Relaxed structures from a DFT study of interstitial Ni in LiTaO3 (R3c)

They can include metastable forms and reference structures, such as a clean host or a free molecule. Learned potentials proposed many of the starting structures, and made any amorphous part.

A periodic cell (Li38NiO114Ta38, charge +3, atomic moments summing to 1 μB), relaxed in r2SCAN:
191
Lattice="7.706 10.3812 4.6005 12.8434 -1.483 -4.6005 -5.1374 11.8642 -4.6005" pbc="T T T"
Li 7.715 10.383 -9.178
O 8.353 8.953 -7.542
O 6.155 10.55 -7.541
O 8.65 11.677 -7.528
Li 5.146 8.904 -6.914
Li 10.267 8.888 -6.888
Li 7.694 13.352 -6.878
Ta 10.288 5.913 -6.187
Ta 2.571 10.412 -6.181
Ta 7.742 10.414 -6.218
Ta 10.25 14.826 -6.18
O 11.922 14.637 -5.263
O 12.273 3.047 -5.243
O 9.291 4.597 -5.22
O 6.811 5.719 -5.225
O 11.951 5.716 -5.234
O 4.516 7.462 -5.236
O 9.646 7.451 -5.23
O 11.844 9.044 -5.239
O 1.564 9.07 -5.236
O 6.732 9.062 -5.237
O -0.925 10.178 -5.225
O 4.23 10.187 -5.24
O 9.369 10.165 -5.238
O 1.923 11.928 -5.222
O 7.078 11.916 -5.234
O 12.209 11.901 -5.234
O 4.135 13.499 -5.222
O 9.288 13.524 -5.232
O 6.794 14.612 -5.238
O 9.648 16.363 -5.196
O 11.836 17.967 -5.199
Li 2.573 7.408 -5.068
Li 10.283 2.941 -4.589
Li 7.735 7.399 -4.594
Li 12.818 7.402 -4.596
Li 0.004 11.88 -4.591
Li 5.142 11.871 -4.576
Li 10.279 11.862 -4.575
Li 7.711 16.308 -4.582
Li 12.841 16.314 -4.582
Ta 5.226 8.922 -3.962
Ta 10.275 -0.001 -3.897
Ta 7.73 4.444 -3.878
Ta 12.796 4.421 -3.888
Ta -0.039 8.933 -3.94
Ta 10.294 8.875 -3.909
Ta 7.692 13.345 -3.874
Ta 12.849 13.349 -3.894
Ta -2.552 13.378 -3.91
Ta 2.564 13.367 -3.881
Ta 15.424 17.78 -3.872
Ta 10.277 17.797 -3.804
O 10.917 1.54 -2.951
O 3.296 5.943 -2.99
O 3.484 8.784 -2.974
O -1.915 14.94 -2.966
O 8.629 -0.211 -2.938
O 5.787 1.533 -2.924
O 3.579 3.117 -2.937
O 8.726 3.122 -2.924
O 13.844 3.135 -2.928
O 6.075 4.234 -2.929
O 11.204 4.266 -2.916
O 8.355 5.986 -2.926
O 13.612 5.964 -2.941
O 0.973 7.531 -2.948
O 6.133 7.587 -2.932
O 11.311 7.554 -2.949
O -1.641 8.683 -2.931
O 8.635 8.691 -2.941
O 13.775 8.693 -2.928
O 0.654 10.406 -2.924
O 5.787 10.436 -2.936
O 10.93 10.41 -2.931
O 16.083 10.386 -2.907
O -1.56 12.032 -2.936
O 3.579 12.044 -2.927
O 8.718 12.022 -2.942
O 13.859 12.019 -2.948
O 0.927 13.131 -2.915
O 6.057 13.14 -2.918
O 11.202 13.13 -2.939
O 16.328 13.124 -2.925
O 3.205 14.896 -2.93
O 8.346 14.881 -2.935
O 13.494 14.88 -2.938
O 0.967 16.486 -2.921
O 6.143 16.47 -2.927
O 11.272 16.466 -2.886
O 16.422 16.468 -2.916
O 3.482 17.584 -2.946
O 8.632 17.603 -2.88
O 13.772 17.583 -2.929
O 10.938 19.319 -2.885
Li 2.571 10.471 -2.37
Li 7.712 1.487 -2.282
Li -0.057 5.898 -2.35
Li 5.213 5.907 -2.333
Li 10.277 5.938 -2.257
Li 7.712 10.393 -2.281
Li 12.856 10.385 -2.27
Li -0.004 14.834 -2.269
Li 5.125 14.825 -2.274
Li 10.278 14.822 -2.316
Li 15.421 14.818 -2.276
Li 7.706 19.281 -2.295
Ta 2.633 7.403 -1.982
Li 15.398 5.937 -1.769
Ta 0.02 2.942 -1.613
Ta 10.272 2.946 -1.569
Ta 5.153 2.974 -1.593
Ta 7.741 7.446 -1.619
Ta 12.849 7.428 -1.575
Ta 18.008 7.387 -1.581
Ta 10.294 11.818 -1.616
Ta -0.041 11.864 -1.62
Ta 5.125 11.86 -1.586
Ta 15.403 11.873 -1.574
Ta 2.582 16.324 -1.576
Ta 7.683 16.286 -1.58
Ta 12.879 16.297 -1.581
Ta 5.112 20.769 -1.602
O 4.186 7.247 -0.663
O 17.334 8.932 -0.665
O 1.939 0.062 -0.628
O 4.149 1.653 -0.624
O 1.666 2.76 -0.643
O 6.793 2.771 -0.625
O 4.495 4.51 -0.633
O 9.643 4.494 -0.633
O 6.693 6.108 -0.644
O 11.848 6.09 -0.64
O 9.356 7.21 -0.634
O 14.485 7.199 -0.589
O 12.206 8.938 -0.629
O 7.07 8.952 -0.642
O 4.12 10.522 -0.633
O 9.262 10.541 -0.63
O 14.402 10.54 -0.635
O 19.558 10.552 -0.634
O 1.648 11.584 -0.645
O 11.923 11.649 -0.631
O 17.061 11.647 -0.64
O 6.772 11.652 -0.625
O 4.479 13.387 -0.623
O 9.62 13.372 -0.639
O 14.775 13.397 -0.623
O 1.56 14.998 -0.643
O 6.693 14.969 -0.622
O 11.855 14.973 -0.64
O 4.218 16.104 -0.622
O 9.353 16.083 -0.643
O 7.062 17.834 -0.623
O 1.932 17.857 -0.634
O 4.132 19.446 -0.626
O 1.636 20.555 -0.632
O 1.721 6.195 -0.529
O 1.955 8.769 -0.527
Li 2.591 4.428 -0.01
Li 7.735 4.449 0.015
Li 5.163 8.915 -0.04
Li 10.278 8.9 0.032
Li 15.415 8.894 0.02
Li 7.682 13.327 0.011
Li 12.86 13.337 0.024
Li 2.553 13.355 -0.036
Li 5.136 17.789 0.025
Ni 2.593 7.419 0.618
Ta 10.26 14.737 0.634
Ta 5.214 5.929 0.66
Ta 10.279 5.929 0.714
Ta 2.552 10.444 0.694
Ta 7.685 10.375 0.701
Ta 12.853 10.384 0.723
Ta 5.124 14.814 0.719
O 3.404 5.95 1.591
O 3.446 8.861 1.597
O 6.012 10.148 1.637
O 5.792 7.461 1.658
O 10.911 7.463 1.673
O 8.695 9.067 1.682
O 13.858 9.062 1.672
O 11.199 10.167 1.668
O 8.346 11.913 1.661
O 6.152 13.514 1.683
O 8.654 14.641 1.675
O 5.77 16.354 1.67
Li 7.717 7.405 2.326
Li 10.285 11.85 2.317
Li 5.154 11.855 2.338

A periodic cell (Li16NiO48Ta16, charge +4), relaxed in r2SCAN:
81
Lattice="5.1374 -8.8982 0 -5.1374 -8.8982 0 -5.1374 -2.9661 -9.201" pbc="T T T"
Li -2.573 -16.336 -9.165
Li -5.175 -11.854 -9.172
Li 0.008 -11.835 -9.161
Ta -5.097 -14.791 -8.524
Ta -2.581 -10.448 -8.526
Ta -5.21 -5.896 -8.522
Ta -7.719 -10.379 -8.355
O -4.188 -16.102 -7.475
O -1.685 -15.041 -7.511
O -6.822 -14.919 -7.522
O -4.491 -13.27 -7.513
O -1.559 -11.723 -7.512
O -4.163 -10.569 -7.471
O -1.827 -8.886 -7.519
O -4.231 -7.325 -7.52
O -4.522 -4.458 -7.481
O -4.218 -19.518 -7.42
O -6.691 -11.674 -7.415
O -7.105 -8.839 -7.422
Li -5.048 -17.828 -6.945
Li -2.578 -13.344 -6.873
Li -7.739 -13.23 -6.939
Li -5.231 -8.965 -6.939
Ta -2.578 -7.414 -6.615
Ta -2.579 -16.236 -6.165
Ta -5.087 -11.912 -6.165
Ta -0.087 -11.893 -6.164
O -3.677 -17.586 -5.223
O -3.246 -14.75 -5.185
O -1.027 -13.222 -5.185
O -3.468 -12.059 -5.176
O -0.653 -10.365 -5.151
O -5.7 -10.275 -5.222
O -3.501 -3.274 -5.219
O -6.121 -13.165 -5.146
O -3.439 -8.609 -5.09
O -6.111 -7.601 -5.139
O -1.113 -7.55 -5.089
O -3.192 -6.07 -5.086
Li -7.72 -10.376 -4.894
Li -0.042 -14.824 -4.572
Li 0.006 -5.906 -4.557
Li -2.58 -10.394 -4.544
Ni -2.581 -7.41 -3.965
Ta -2.582 -13.343 -3.857
Ta -5.221 -8.944 -3.88
Ta 0.062 -8.93 -3.876
Ta -2.589 -4.359 -3.876
O -1.776 -8.873 -2.98
O -4.245 -7.378 -2.976
O -1.719 -5.987 -2.974
O -1.662 -17.967 -2.865
O -1.538 -14.643 -2.871
O -4.226 -13.594 -2.872
O 0.944 -13.539 -2.873
O -1.967 -11.789 -2.877
O -4.163 -10.196 -2.883
O 0.968 -10.237 -2.871
O 0.627 -7.391 -2.887
O -1.901 -2.923 -2.874
Li -2.566 -16.264 -2.292
Li -5.115 -11.895 -2.296
Li -0.06 -11.857 -2.281
Li -2.577 -7.405 -1.717
Ta 0.032 -14.8 -1.551
Ta 2.557 -10.379 -1.576
Ta -2.632 -10.359 -1.548
Ta -0.01 -5.983 -1.548
Li -2.579 -13.347 -0.74
O -0.997 -16.155 -0.642
O -0.632 -13.295 -0.601
O -3.601 -11.689 -0.611
O 1.567 -11.699 -0.59
O -0.938 -10.566 -0.644
O 1.904 -8.863 -0.59
O 1.625 -6.157 -0.599
O -0.673 -4.414 -0.649
O -0.946 -1.672 -0.585
O -3.206 -8.843 -0.532
O -1.027 -7.245 -0.533
O -3.507 -6.154 -0.526

A periodic cell (Li38NiO114Ta38, charge +4), relaxed in r2SCAN:
191
Lattice="7.706 10.3812 4.6005 12.8434 -1.483 -4.6005 -5.1374 11.8642 -4.6005" pbc="T T T"
O 8.339 8.962 -7.553
O 6.163 10.539 -7.52
O 8.657 11.703 -7.483
Li 5.141 8.907 -6.869
Li 10.242 8.897 -6.863
Li 7.71 13.356 -6.824
Ta 10.311 5.966 -6.201
Ta 2.573 10.404 -6.178
Ta 7.697 10.356 -6.163
Ta 10.281 14.876 -6.159
O 9.281 13.506 -5.256
O 12.205 2.991 -5.208
O 9.287 4.615 -5.223
O 6.779 5.743 -5.213
O 11.931 5.705 -5.216
O 4.476 7.488 -5.212
O 9.64 7.464 -5.218
O 1.576 9.076 -5.206
O 6.696 9.055 -5.214
O 11.852 9.064 -5.209
O -0.909 10.173 -5.231
O 4.215 10.204 -5.205
O 9.359 10.152 -5.23
O 1.915 11.946 -5.224
O 7.072 11.909 -5.231
O 12.203 11.911 -5.18
O 4.067 13.551 -5.236
O 6.769 14.618 -5.226
O 11.913 14.613 -5.179
O 9.625 16.339 -5.207
O 11.813 17.955 -5.231
Li 10.301 2.95 -4.615
Li 7.692 7.424 -4.561
Li 2.563 7.451 -4.611
Li 0.024 11.831 -4.591
Li 10.258 11.85 -4.571
Li 5.188 11.876 -4.636
Li 12.831 16.327 -4.569
Li 15.381 20.708 -4.592
Li 12.838 7.408 -4.548
Li 7.697 16.315 -4.549
Ta 7.786 4.477 -3.954
Ni -0.003 14.829 -3.993
Ta 10.302 -0.006 -3.875
Ta 12.866 4.416 -3.9
Ta 0.012 8.938 -3.899
Ta 5.121 8.928 -3.874
Ta 10.243 8.892 -3.856
Ta -2.631 13.284 -3.902
Ta 2.648 13.326 -3.9
Ta 7.708 13.345 -3.885
Ta 10.279 17.819 -3.855
Ta 15.405 17.79 -3.887
Ta 12.84 13.346 -3.8
O 13.904 3.082 -2.958
O 0.648 10.502 -2.958
O 0.812 13.394 -3.003
O -1.655 14.841 -3.004
O 0.834 16.254 -3.005
O 3.418 17.559 -2.957
O 8.646 -0.227 -2.916
O 5.869 1.49 -2.946
O 10.903 1.527 -2.898
O 3.485 3.062 -2.943
O 8.674 3.138 -2.906
O 11.198 4.234 -2.928
O 6.041 4.343 -2.941
O 3.209 5.945 -2.911
O 13.49 5.946 -2.908
O 8.345 5.988 -2.923
O 1.001 7.581 -2.929
O 6.141 7.603 -2.92
O 11.28 7.572 -2.925
O -1.626 8.711 -2.906
O 3.49 8.681 -2.9
O 8.615 8.693 -2.9
O 13.763 8.669 -2.926
O 5.77 10.446 -2.913
O 10.904 10.43 -2.923
O 16.047 10.432 -2.927
O -1.576 12.02 -2.919
O 3.506 12.029 -2.878
O 8.713 12.025 -2.928
O 6.043 13.126 -2.948
O 16.333 13.128 -2.921
O 3.217 14.873 -2.919
O 8.328 14.883 -2.928
O 6.107 16.481 -2.908
O 11.282 16.479 -2.922
O 16.428 16.485 -2.926
O 8.618 17.585 -2.925
O 13.759 17.579 -2.926
O 10.923 19.327 -2.897
O 13.822 12.027 -2.847
O 11.207 13.156 -2.847
O 13.491 14.856 -2.846
Li 7.803 1.425 -2.369
Li 5.131 6.049 -2.377
Li -0.028 5.917 -2.287
Li 10.271 5.962 -2.283
Li 15.425 5.955 -2.26
Li 7.688 10.381 -2.274
Li 12.833 10.356 -2.328
Li 5.145 14.8 -2.26
Li 10.254 14.845 -2.324
Li 15.431 14.835 -2.32
Li 7.722 19.263 -2.284
Li 2.554 10.384 -2.23
Ta 5.132 2.964 -2.042
Li -0.004 14.829 -1.764
Ta 0.014 2.946 -1.577
Ta 10.298 3.009 -1.618
Ta 2.51 7.415 -1.618
Ta 7.676 7.407 -1.576
Ta 12.852 7.361 -1.601
Ta 17.958 7.429 -1.563
Ta -0.052 11.848 -1.558
Ta 10.24 11.838 -1.566
Ta 15.445 11.845 -1.566
Ta 5.157 11.87 -1.566
Ta 2.602 16.28 -1.559
Ta 7.651 16.329 -1.599
Ta 12.833 16.352 -1.565
Ta 5.157 20.715 -1.617
Li 12.839 13.346 -0.715
O 1.915 17.827 -0.651
O 2 0.081 -0.639
O 1.675 2.746 -0.62
O 9.618 4.505 -0.626
O 1.553 6.076 -0.63
O 6.673 6.068 -0.621
O 11.813 6.088 -0.617
O 4.2 7.117 -0.64
O 9.327 7.205 -0.61
O 14.483 7.194 -0.616
O 1.928 8.933 -0.624
O 7.035 8.931 -0.605
O 12.191 8.921 -0.625
O 17.331 8.944 -0.61
O 9.252 10.518 -0.608
O 14.423 10.529 -0.615
O 19.564 10.524 -0.606
O 4.118 10.556 -0.631
O 11.909 11.635 -0.621
O 1.631 11.668 -0.65
O 6.782 11.655 -0.61
O 17.083 11.653 -0.609
O 4.503 13.415 -0.632
O 9.609 13.382 -0.615
O 14.787 13.394 -0.62
O 1.556 14.998 -0.581
O 6.691 15 -0.617
O 11.825 15.006 -0.618
O 4.198 16.116 -0.608
O 9.334 16.117 -0.626
O 7.067 17.864 -0.618
O 4.137 19.45 -0.622
O 1.635 20.536 -0.633
O 4.306 1.742 -0.515
O 6.608 2.858 -0.516
O 4.487 4.294 -0.514
Li 2.525 4.44 0.007
Li 7.714 4.487 0.009
Li 10.236 8.875 -0.01
Li 15.419 8.894 0.034
Li 5.101 8.952 0.009
Li 2.585 13.342 0.026
Li 7.696 13.332 0.035
Li 5.142 17.794 0.053
Ta 12.822 10.288 0.644
Ta 10.201 14.887 0.644
Ta 10.23 5.921 0.702
Ta 5.107 6.013 0.698
Ta 2.563 10.385 0.714
Ta 7.682 10.355 0.726
Ta 5.15 14.808 0.745
O 3.586 9.053 1.649
O 3.488 5.731 1.686
O 5.8 7.411 1.715
O 10.907 7.457 1.674
O 8.713 9.065 1.7
O 13.853 9.054 1.678
O 6.04 10.153 1.682
O 11.221 10.189 1.692
O 8.321 11.899 1.683
O 6.137 13.498 1.7
O 8.615 14.616 1.68
O 5.777 16.366 1.675
Li 10.169 11.802 2.226
Li 5.139 11.851 2.319
Li 7.704 7.405 2.364

A periodic cell (Li16NiO48Ta16), relaxed in r2SCAN:
81
Lattice="5.1374 -8.8982 0 -5.1374 -8.8982 0 -5.1374 -2.9661 -9.201" pbc="T T T"
Li -5.146 -11.868 -9.178
Li -0.008 -11.864 -9.159
Ta -5.116 -14.847 -8.465
Ta -2.595 -10.367 -8.513
Ta -5.149 -5.929 -8.507
Ta -7.703 -10.396 -8.449
O -4.22 -19.482 -7.514
O -4.138 -16.165 -7.48
O -1.644 -15.066 -7.541
O -6.76 -15.031 -7.475
O -4.491 -13.325 -7.468
O -6.696 -11.712 -7.513
O -1.569 -11.695 -7.512
O -4.223 -10.578 -7.515
O -7.034 -8.862 -7.518
O -1.904 -8.855 -7.545
O -4.142 -7.267 -7.506
O -4.482 -4.413 -7.508
Li -2.552 -13.374 -6.875
Li -7.694 -13.333 -6.888
Li -5.136 -8.897 -6.861
Li 0.002 -8.906 -6.837
Ta -2.617 -7.457 -6.263
Ta -2.531 -16.348 -6.185
Ta -0.042 -11.851 -6.191
Ta -5.121 -11.823 -6.175
O -3.138 -14.77 -5.267
O -0.85 -7.73 -5.303
O -3.535 -17.637 -5.193
O -0.998 -13.194 -5.209
O -6.171 -13.116 -5.219
O -3.496 -12.067 -5.192
O -0.619 -10.351 -5.184
O -5.786 -10.308 -5.213
O -3.568 -8.772 -5.23
O -6.032 -7.62 -5.208
O -3.228 -5.89 -5.194
O -3.503 -3.117 -5.219
Li -4.97 -14.604 -4.989
Li -0.016 -14.835 -4.566
Li -2.531 -10.372 -4.531
Li 2.573 -10.34 -4.547
Ni -1.709 -6.682 -4.051
Ta -2.549 -13.361 -3.875
Ta -5.12 -8.905 -3.863
Ta -2.652 -4.339 -3.907
Ta 0.032 -8.846 -3.841
O -4.242 -13.626 -2.996
O -1.619 -17.997 -2.89
O -1.562 -14.682 -2.91
O 0.865 -13.515 -2.919
O -1.931 -11.844 -2.89
O -4.122 -10.226 -2.897
O 1.008 -10.237 -2.891
O -1.627 -9.157 -2.892
O -4.474 -7.366 -2.903
O -1.902 -2.865 -2.928
O 0.857 -7.478 -2.786
O -1.733 -5.567 -2.599
Li -0.017 -11.832 -2.257
Li -0.003 -3.013 -2.275
Li -2.46 -16.317 -2.229
Li -2.676 -7.522 -2.004
Ta 0.003 -14.817 -1.574
Ta -2.553 -10.403 -1.559
Ta 2.557 -10.388 -1.583
Ta -0.013 -5.995 -1.65
O -1.017 -16.155 -0.638
O -0.649 -13.303 -0.596
O -3.539 -11.723 -0.598
O 1.584 -11.726 -0.597
O -0.907 -10.596 -0.593
O -3.216 -8.86 -0.604
O 1.93 -8.88 -0.577
O -1.025 -7.288 -0.628
O -3.51 -6.156 -0.587
O 1.631 -6.143 -0.586
O -0.54 -4.416 -0.608
O -0.914 -1.696 -0.605
Li -2.496 -4.475 -0.038
Li 2.551 -4.471 -0.017

A periodic cell (Li16NiO48Ta16, charge +4), relaxed in HSE06:
81
Lattice="5.1374 -8.8982 0 -5.1374 -8.8982 0 -5.1374 -2.9661 -9.201" pbc="T T T"
Li -7.677 -16.277 -9.191
Li -2.619 -16.31 -9.194
Li -5.119 -11.908 -9.195
Ta -7.64 -10.346 -8.537
Ta -2.64 -10.341 -8.535
Ta -5.145 -6.016 -8.54
Ta -5.141 -14.831 -8.371
O -4.242 -19.396 -7.549
O -1.576 -15.029 -7.487
O -1.633 -11.765 -7.547
O -6.749 -11.646 -7.484
O -4.232 -10.606 -7.523
O -1.955 -8.912 -7.495
O -7.067 -8.829 -7.525
O -4.115 -7.26 -7.522
O -4.408 -4.429 -7.548
O -4.103 -16.114 -7.442
O -6.77 -15.085 -7.446
O -4.543 -13.289 -7.447
Li -5.158 -17.68 -6.983
Li -7.604 -13.393 -6.973
Li -2.658 -13.422 -6.984
Li -5.139 -8.9 -6.851
Ta 0.001 -11.866 -6.618
Ta -2.516 -16.362 -6.175
Ta -5.134 -11.8 -6.173
Ta -2.636 -7.445 -6.174
O -3.555 -17.607 -5.169
O -3.108 -14.73 -5.229
O -6.238 -13.127 -5.226
O -3.535 -12.071 -5.161
O -5.779 -10.309 -5.201
O -3.592 -8.75 -5.198
O -0.931 -7.737 -5.226
O -6.043 -7.631 -5.196
O -3.194 -5.912 -5.175
O -0.846 -13.047 -5.088
O 1.445 -11.998 -5.088
O -0.61 -10.542 -5.085
Li -5.139 -14.83 -4.791
Li -2.62 -10.382 -4.586
Li -7.678 -10.344 -4.584
Li -5.115 -5.973 -4.589
Ni -0.004 -11.862 -3.98
Ta -2.63 -13.398 -3.892
Ta -5.142 -8.897 -3.861
Ta -0.015 -8.824 -3.89
Ta -2.505 -4.477 -3.889
O 0.798 -13.312 -3.002
O -1.656 -11.831 -3.001
O 0.851 -10.448 -2.996
O -1.653 -18.058 -2.907
O -1.592 -14.637 -2.887
O -4.213 -13.539 -2.891
O -4.086 -10.193 -2.903
O -1.608 -9.1 -2.89
O 0.657 -7.379 -2.894
O -4.538 -7.33 -2.912
O -1.588 -5.776 -2.89
O -1.942 -2.949 -2.9
Li -2.543 -16.361 -2.312
Li -5.115 -11.816 -2.326
Li -2.625 -7.416 -2.315
Li 0.007 -11.86 -1.729
Ta -0.051 -14.819 -1.565
Ta -2.532 -10.353 -1.567
Ta 2.576 -10.433 -1.565
Ta -0.002 -5.934 -1.591
O -3.562 -11.698 -0.665
O 1.926 -8.861 -0.671
O -3.504 -6.136 -0.663
O -1.019 -16.129 -0.621
O -3.179 -8.855 -0.618
O -0.989 -7.246 -0.605
O 1.625 -6.131 -0.603
O -0.646 -4.421 -0.608
O -0.942 -1.716 -0.616
O -0.606 -13.301 -0.548
O 1.552 -11.675 -0.545
O -0.942 -10.616 -0.543
Li -5.137 -8.901 -0.527

A periodic cell (Li16NiO48Ta16, charge +3, net moment 1 μB), relaxed in HSE06:
81
Lattice="5.1374 -8.8982 0 -5.1374 -8.8982 0 -5.1374 -2.9661 -9.201" pbc="T T T"
Li -7.686 -16.298 -9.193
Li -2.618 -16.312 -9.188
Li -5.126 -11.898 -9.189
Ta -7.65 -10.358 -8.54
Ta -2.614 -10.359 -8.525
Ta -5.159 -6.019 -8.536
Ta -5.148 -14.825 -8.368
O -4.231 -19.4 -7.552
O -4.429 -4.438 -7.57
O -1.599 -15.03 -7.493
O -4.519 -13.286 -7.463
O -1.595 -11.737 -7.537
O -6.724 -11.648 -7.498
O -4.216 -10.603 -7.523
O -1.952 -8.893 -7.509
O -7.077 -8.83 -7.529
O -4.13 -7.265 -7.517
O -4.119 -16.12 -7.447
O -6.779 -15.066 -7.447
Li -5.151 -17.705 -6.961
Li -7.638 -13.366 -6.921
Li -2.625 -13.385 -6.933
Li -5.149 -8.909 -6.867
Ta 0.056 -11.88 -6.558
Ta -2.532 -16.348 -6.172
Ta -5.125 -11.812 -6.175
Ta -2.631 -7.45 -6.177
O -3.559 -17.612 -5.178
O -3.121 -14.738 -5.224
O -6.168 -13.161 -5.22
O -3.516 -12.064 -5.178
O -5.771 -10.314 -5.207
O -3.587 -8.751 -5.194
O -0.933 -7.728 -5.226
O -6.049 -7.627 -5.203
O -3.194 -5.922 -5.181
O -3.543 -3.165 -5.237
O -0.865 -13.048 -5.094
O -0.586 -10.518 -5.088
Li -5.123 -14.841 -4.743
Li -7.684 -10.374 -4.631
Li -2.597 -10.383 -4.58
Li -5.13 -5.951 -4.597
Ni 0.021 -11.855 -3.957
Ta -2.622 -13.371 -3.877
Ta -5.152 -8.891 -3.86
Ta -0.024 -8.842 -3.892
Ta -2.506 -4.456 -3.925
O 0.819 -13.331 -2.993
O 0.877 -10.423 -2.98
O -1.661 -18.041 -2.91
O -1.585 -14.629 -2.892
O -4.222 -13.545 -2.899
O -1.817 -11.818 -2.92
O -4.123 -10.179 -2.883
O -1.616 -9.109 -2.895
O 0.652 -7.384 -2.903
O -4.535 -7.327 -2.92
O -1.59 -5.764 -2.905
O -1.942 -2.936 -2.92
Li -2.545 -16.338 -2.303
Li -5.135 -11.826 -2.319
Li -2.617 -7.421 -2.316
Li -0.027 -11.857 -1.725
Ta -0.033 -14.807 -1.577
Ta -2.553 -10.383 -1.569
Ta 2.563 -10.429 -1.576
Ta -0.006 -5.94 -1.601
O 1.931 -8.863 -0.662
O -3.5 -6.128 -0.663
O -1.014 -16.119 -0.632
O -0.61 -13.297 -0.552
O -3.581 -11.704 -0.643
O 1.543 -11.675 -0.557
O -3.187 -8.846 -0.62
O -0.994 -7.249 -0.615
O 1.619 -6.143 -0.609
O -0.655 -4.426 -0.613
O -0.952 -1.726 -0.625
O -0.953 -10.612 -0.541
Li -5.142 -8.905 -0.469

A periodic cell (Li16NiO48Ta16, charge +2, net moment 2 μB), relaxed in HSE06:
81
Lattice="5.1374 -8.8982 0 -5.1374 -8.8982 0 -5.1374 -2.9661 -9.201" pbc="T T T"
Li -7.682 -16.283 -9.184
Li -2.597 -16.296 -9.183
Li -5.129 -11.879 -9.196
Ta -7.659 -10.357 -8.525
Ta -2.611 -10.334 -8.525
Ta -5.154 -5.976 -8.527
Ta -5.138 -14.819 -8.364
O -4.219 -19.433 -7.569
O -1.595 -11.71 -7.57
O -4.456 -4.405 -7.574
O -4.127 -16.134 -7.458
O -6.781 -15.035 -7.462
O -1.611 -15.037 -7.508
O -4.502 -13.283 -7.463
O -6.711 -11.654 -7.505
O -4.212 -10.586 -7.522
O -1.953 -8.858 -7.515
O -7.07 -8.833 -7.526
O -4.128 -7.234 -7.519
Li -5.153 -17.75 -6.909
Li -2.583 -13.361 -6.883
Li -7.67 -13.344 -6.907
Li -5.136 -8.887 -6.859
Ta 0.003 -11.858 -6.48
Ta -2.536 -16.336 -6.173
Ta -5.132 -11.815 -6.173
Ta -2.609 -7.42 -6.174
O -3.55 -17.609 -5.185
O -3.161 -14.758 -5.223
O -6.171 -13.141 -5.217
O -0.965 -13.103 -5.21
O -3.516 -12.053 -5.186
O -0.6 -10.387 -5.205
O -5.769 -10.307 -5.209
O -3.584 -8.726 -5.207
O -0.936 -7.654 -5.218
O -6.052 -7.621 -5.205
O -3.205 -5.892 -5.193
O -3.571 -3.16 -5.204
Li -5.131 -14.824 -4.66
Li -7.685 -10.368 -4.608
Li -2.582 -10.357 -4.604
Li -5.14 -5.937 -4.616
Ta -2.601 -13.372 -3.904
Ni -0.003 -11.849 -3.911
Ta -5.139 -8.887 -3.857
Ta -0.019 -8.847 -3.903
Ta -2.527 -4.447 -3.903
O -1.643 -18.019 -2.909
O -1.565 -14.624 -2.909
O -4.208 -13.537 -2.915
O 0.876 -13.432 -2.93
O -1.81 -11.815 -2.933
O 0.932 -10.301 -2.924
O -4.109 -10.19 -2.907
O -1.619 -9.108 -2.911
O 0.643 -7.359 -2.923
O -4.517 -7.34 -2.913
O -1.576 -5.753 -2.912
O -1.953 -2.917 -2.918
Li -2.545 -16.317 -2.306
Li -5.137 -11.827 -2.313
Li -2.595 -7.416 -2.301
Li 0.014 -11.854 -1.718
Ta -0.009 -14.805 -1.575
Ta -2.55 -10.377 -1.573
Ta 2.559 -10.387 -1.573
Ta -0.001 -5.925 -1.607
O 1.928 -8.832 -0.654
O -1.015 -16.11 -0.629
O -0.6 -13.291 -0.556
O -3.572 -11.694 -0.647
O 1.554 -11.657 -0.554
O -0.944 -10.607 -0.553
O -3.174 -8.844 -0.63
O -0.988 -7.234 -0.62
O -3.489 -6.131 -0.647
O 1.629 -6.12 -0.619
O -0.64 -4.405 -0.625
O -0.944 -1.704 -0.625
Li -5.137 -8.885 -0.278

A periodic cell (Li16NiO48Ta16, charge +1, net moment 1 μB), relaxed in HSE06:
81
Lattice="5.1374 -8.8982 0 -5.1374 -8.8982 0 -5.1374 -2.9661 -9.201" pbc="T T T"
Li -7.685 -16.288 -9.188
Li -2.567 -16.3 -9.178
Ta -7.7 -10.371 -8.499
Ta -2.601 -10.328 -8.507
Ta -5.146 -5.968 -8.52
Ta -5.134 -14.822 -8.376
O -4.222 -19.502 -7.571
O -1.585 -11.673 -7.566
O -4.144 -16.152 -7.474
O -1.63 -15.081 -7.541
O -6.782 -15.017 -7.477
O -4.488 -13.289 -7.472
O -6.695 -11.669 -7.522
O -4.212 -10.568 -7.512
O -7.085 -8.857 -7.517
O -1.941 -8.834 -7.515
O -4.127 -7.237 -7.518
O -4.463 -4.426 -7.549
Li -2.552 -13.368 -6.912
Li -7.683 -13.335 -6.904
Li -5.147 -8.877 -6.863
Li -0.005 -8.915 -6.895
Ta -0.043 -11.925 -6.359
Ta -2.561 -16.33 -6.169
Ta -5.135 -11.82 -6.178
Ta -2.589 -7.406 -6.168
O -1.104 -13.267 -5.409
O -3.564 -17.64 -5.206
O -3.232 -14.81 -5.212
O -6.169 -13.133 -5.216
O -3.519 -12.045 -5.192
O -0.626 -10.361 -5.225
O -5.768 -10.309 -5.207
O -3.576 -8.714 -5.209
O -6.067 -7.627 -5.208
O -0.939 -7.625 -5.209
O -3.21 -5.875 -5.203
O -3.542 -3.148 -5.218
Li -5.143 -14.82 -4.603
Li -7.678 -10.364 -4.6
Li -2.588 -10.348 -4.6
Li -5.155 -5.939 -4.641
Ta -2.582 -13.367 -3.932
Ni 0.022 -11.796 -3.896
Ta -5.129 -8.883 -3.858
Ta -0.01 -8.872 -3.902
Ta -2.547 -4.426 -3.897
O -1.845 -11.828 -2.956
O -1.611 -17.994 -2.887
O -1.55 -14.63 -2.939
O -4.193 -13.553 -2.939
O 0.885 -13.46 -2.927
O -4.108 -10.202 -2.921
O -1.624 -9.117 -2.919
O -4.496 -7.341 -2.917
O 0.623 -7.342 -2.936
O -1.582 -5.731 -2.914
O -1.955 -2.898 -2.91
O 1.016 -10.136 -2.845
Li -2.561 -16.3 -2.307
Li -5.125 -11.852 -2.307
Li -2.572 -7.417 -2.283
Li 0.038 -11.844 -1.744
Ta -0.003 -14.806 -1.585
Ta -2.553 -10.384 -1.584
Ta 2.58 -10.361 -1.552
Ta -0.002 -5.933 -1.611
O -1.017 -16.093 -0.632
O -0.599 -13.281 -0.576
O -3.562 -11.702 -0.648
O 1.57 -11.652 -0.555
O -0.933 -10.61 -0.578
O -3.173 -8.856 -0.64
O 1.942 -8.822 -0.614
O -1.001 -7.225 -0.629
O -3.496 -6.133 -0.636
O 1.63 -6.116 -0.624
O -0.626 -4.388 -0.648
O -0.916 -1.677 -0.599
Li -5.125 -8.861 -0.129
Li -0.003 -8.898 0
